Relaxed structures: ScNbRuRh

Films of ScNbRuRh with (110) faces were cut to different thicknesses. Each has the bulk's composition, and bare surfaces. The in-plane lattice was held at the bulk's, and all atoms relaxed.

ScNbRuRh (F-43m), relaxed in r2SCAN+D3(BJ)-ATM:
{"group": "F-43m", "cell": {"a": 6.343}, "sites": [["Nb", "4b", 0, 0, 0.5], ["Rh", "4d", 0.25, 0.25, 0.75], ["Ru", "4c", 0.25, 0.25, 0.25], ["Sc", "4a", 0, 0, 0]]}

The (110) surface of ScNbRuRh (F-43m), 6.7 Å film, relaxed in r2SCAN:
12
Lattice="6.3588 0 0 0 4.4963 0 0 0 17.464" pbc="T T F"
Sc 3.172 2.248 6.239
Rh 1.564 0 6.65
Nb 6.313 2.248 6.569
Ru 4.831 0 6.661
Sc 0.011 0 8.732
Nb 3.207 0 8.732
Ru 1.637 2.248 8.732
Rh 4.715 2.248 8.732
Rh 1.564 0 10.814
Ru 4.831 0 10.803
Nb 6.313 2.248 10.895
Sc 3.172 2.248 11.225

The (110) surface of ScNbRuRh (F-43m), 6.7 Å film, relaxed in PBEsol:
12
Lattice="6.313 0 0 0 4.4639 0 0 0 17.464" pbc="T T F"
Sc 3.153 2.232 6.259
Nb 6.277 2.232 6.592
Rh 1.55 0 6.658
Ru 4.793 0 6.669
Sc 0.009 0 8.732
Nb 3.182 0 8.732
Ru 1.624 2.232 8.732
Rh 4.674 2.232 8.732
Rh 1.55 0 10.806
Ru 4.793 0 10.795
Nb 6.277 2.232 10.872
Sc 3.153 2.232 11.205

The (110) surface of ScNbRuRh (F-43m), 6.7 Å film, relaxed in r2SCAN+D3(BJ)-ATM:
12
Lattice="6.3429 0 0 0 4.4851 0 0 0 17.464" pbc="T T F"
Sc 3.164 2.243 6.241
Nb 6.298 2.243 6.569
Rh 1.561 0 6.652
Ru 4.818 0 6.662
Sc 0.011 0 8.732
Nb 3.198 0 8.732
Ru 1.634 2.243 8.732
Rh 4.704 2.243 8.732
Rh 1.561 0 10.812
Ru 4.818 0 10.802
Nb 6.298 2.243 10.895
Sc 3.164 2.243 11.223

The (110) surface of ScNbRuRh (F-43m), 8.9 Å film, relaxed in r2SCAN:
16
Lattice="6.3588 0 0 0 4.4963 0 0 0 19.696" pbc="T T F"
Sc 3.195 2.248 6.181
Nb 6.348 2.248 6.55
Rh 1.509 0 6.64
Ru 4.835 0 6.68
Nb 3.183 0 8.576
Ru 1.61 2.248 8.678
Rh 4.758 2.248 8.697
Sc 6.355 0 8.796
Sc 3.176 2.248 10.9
Rh 1.579 0 10.999
Ru 4.79 0 11.018
Nb 0.003 2.248 11.12
Ru 1.656 2.248 13.016
Nb 3.169 0 13.146
Rh 4.689 2.248 13.056
Sc 0.015 0 13.514

The (110) surface of ScNbRuRh (F-43m), 8.9 Å film, relaxed in PBEsol:
16
Lattice="6.313 0 0 0 4.4639 0 0 0 19.696" pbc="T T F"
Sc 3.173 2.232 6.223
Nb 6.306 2.232 6.573
Rh 1.498 0 6.657
Ru 4.798 0 6.698
Nb 3.159 0 8.598
Ru 1.599 2.232 8.684
Rh 4.724 2.232 8.71
Sc 6.309 0 8.801
Sc 3.152 2.232 10.895
Rh 1.567 0 10.986
Ru 4.755 0 11.012
Nb 0.002 2.232 11.098
Ru 1.642 2.232 12.998
Rh 4.655 2.232 13.039
Nb 3.149 0 13.123
Sc 0.016 0 13.473

The (110) surface of ScNbRuRh (F-43m), 8.9 Å film, relaxed in r2SCAN+D3(BJ)-ATM:
16
Lattice="6.3429 0 0 0 4.4851 0 0 0 19.696" pbc="T T F"
Sc 3.186 2.243 6.188
Rh 1.507 0 6.645
Nb 6.332 2.243 6.552
Ru 4.823 0 6.684
Nb 3.174 0 8.585
Ru 1.606 2.243 8.683
Rh 4.747 2.243 8.703
Sc 6.339 0 8.796
Sc 3.168 2.243 10.9
Rh 1.575 0 10.993
Ru 4.778 0 11.013
Nb 0.003 2.243 11.111
Ru 1.651 2.243 13.012
Nb 3.16 0 13.144
Rh 4.679 2.243 13.051
Sc 0.014 0 13.508

The (110) surface of ScNbRuRh (F-43m), 11.2 Å film, relaxed in r2SCAN:
20
Lattice="6.3588 0 0 0 4.4963 0 0 0 21.928" pbc="T T F"
Sc 3.186 2.248 6.163
Nb 6.338 2.248 6.548
Rh 1.522 0 6.633
Ru 4.823 0 6.665
Nb 3.194 0 8.587
Sc 0.009 0 8.748
Ru 1.618 2.248 8.703
Rh 4.741 2.248 8.712
Rh 1.613 0 10.964
Ru 4.78 0 10.964
Sc 3.171 2.248 10.964
Nb 6.342 2.248 10.964
Sc 0.009 0 13.18
Ru 1.618 2.248 13.225
Rh 4.741 2.248 13.216
Nb 3.194 0 13.341
Rh 1.522 0 15.295
Ru 4.823 0 15.263
Nb 6.338 2.248 15.38
Sc 3.186 2.248 15.765

The (110) surface of ScNbRuRh (F-43m), 11.2 Å film, relaxed in PBEsol:
20
Lattice="6.313 0 0 0 4.4639 0 0 0 21.928" pbc="T T F"
Sc 3.165 2.232 6.212
Nb 6.296 2.232 6.59
Rh 1.515 0 6.658
Ru 4.787 0 6.689
Nb 3.17 0 8.618
Ru 1.605 2.232 8.713
Rh 4.7 2.232 8.723
Sc 0.008 0 8.769
Rh 1.609 0 10.964
Ru 4.74 0 10.964
Sc 3.149 2.232 10.964
Nb 6.296 2.232 10.964
Sc 0.008 0 13.159
Ru 1.605 2.232 13.215
Rh 4.7 2.232 13.205
Nb 3.17 0 13.31
Ru 4.787 0 15.239
Rh 1.515 0 15.27
Nb 6.296 2.232 15.338
Sc 3.165 2.232 15.716

The (110) surface of ScNbRuRh (F-43m), 11.2 Å film, relaxed in r2SCAN+D3(BJ)-ATM:
20
Lattice="6.3429 0 0 0 4.4851 0 0 0 21.928" pbc="T T F"
Sc 3.178 2.243 6.171
Rh 1.52 0 6.641
Nb 6.322 2.243 6.553
Ru 4.811 0 6.671
Nb 3.185 0 8.597
Ru 1.614 2.243 8.709
Rh 4.729 2.243 8.718
Sc 0.008 0 8.754
Rh 1.611 0 10.964
Ru 4.766 0 10.964
Sc 3.164 2.243 10.964
Nb 6.327 2.243 10.964
Sc 0.008 0 13.174
Ru 1.614 2.243 13.219
Rh 4.729 2.243 13.21
Nb 3.185 0 13.33
Rh 1.52 0 15.287
Ru 4.811 0 15.257
Nb 6.322 2.243 15.375
Sc 3.178 2.243 15.757

The (110) surface of ScNbRuRh (F-43m), 13.4 Å film, relaxed in r2SCAN:
24
Lattice="6.3588 0 0 0 4.4963 0 0 0 24.1599" pbc="T T F"
Sc 3.186 2.248 6.152
Nb 6.334 2.248 6.544
Rh 1.515 0 6.618
Ru 4.822 0 6.65
Nb 3.186 0 8.578
Sc 0.002 0 8.739
Ru 1.614 2.248 8.694
Rh 4.747 2.248 8.7
Sc 3.185 2.248 10.932
Rh 1.608 0 10.967
Ru 4.775 0 10.978
Nb 0 2.248 10.97
Sc 0.005 0 13.228
Nb 3.18 0 13.19
Ru 1.596 2.248 13.182
Rh 4.788 2.248 13.192
Sc 3.181 2.248 15.421
Rh 1.567 0 15.46
Ru 4.793 0 15.466
Nb 0.006 2.248 15.582
Ru 1.642 2.248 17.51
Rh 4.694 2.248 17.542
Nb 3.155 0 17.616
Sc 0.007 0 18.008

The (110) surface of ScNbRuRh (F-43m), 13.4 Å film, relaxed in PBEsol:
24
Lattice="6.313 0 0 0 4.4639 0 0 0 24.1599" pbc="T T F"
Sc 3.167 2.232 6.211
Nb 6.296 2.232 6.594
Rh 1.51 0 6.651
Ru 4.786 0 6.684
Nb 3.164 0 8.621
Ru 1.605 2.232 8.711
Rh 4.707 2.232 8.723
Sc 0.002 0 8.766
Sc 3.158 2.232 10.947
Rh 1.595 0 10.97
Ru 4.735 0 10.98
Nb 6.309 2.232 10.978
Sc 0.002 0 13.213
Nb 3.153 0 13.182
Ru 1.579 2.232 13.18
Rh 4.752 2.232 13.19
Rh 1.55 0 15.437
Ru 4.761 0 15.449
Sc 3.158 2.232 15.394
Nb 0.007 2.232 15.539
Ru 1.629 2.232 17.476
Rh 4.667 2.232 17.508
Nb 3.139 0 17.566
Sc 0.01 0 17.949

The (110) surface of ScNbRuRh (F-43m), 13.4 Å film, relaxed in r2SCAN+D3(BJ)-ATM:
24
Lattice="6.3429 0 0 0 4.4851 0 0 0 24.1599" pbc="T T F"
Sc 3.178 2.243 6.163
Rh 1.513 0 6.629
Nb 6.319 2.243 6.551
Ru 4.809 0 6.66
Nb 3.178 0 8.592
Sc 0.001 0 8.747
Ru 1.61 2.243 8.703
Rh 4.734 2.243 8.709
Sc 3.177 2.243 10.937
Rh 1.604 0 10.968
Ru 4.763 0 10.979
Nb 0 2.243 10.972
Sc 0.005 0 13.223
Nb 3.172 0 13.188
Ru 1.591 2.243 13.181
Rh 4.776 2.243 13.192
Sc 3.173 2.243 15.413
Rh 1.563 0 15.451
Ru 4.782 0 15.457
Nb 0.006 2.243 15.568
Ru 1.638 2.243 17.5
Rh 4.685 2.243 17.531
Nb 3.147 0 17.609
Sc 0.006 0 17.997
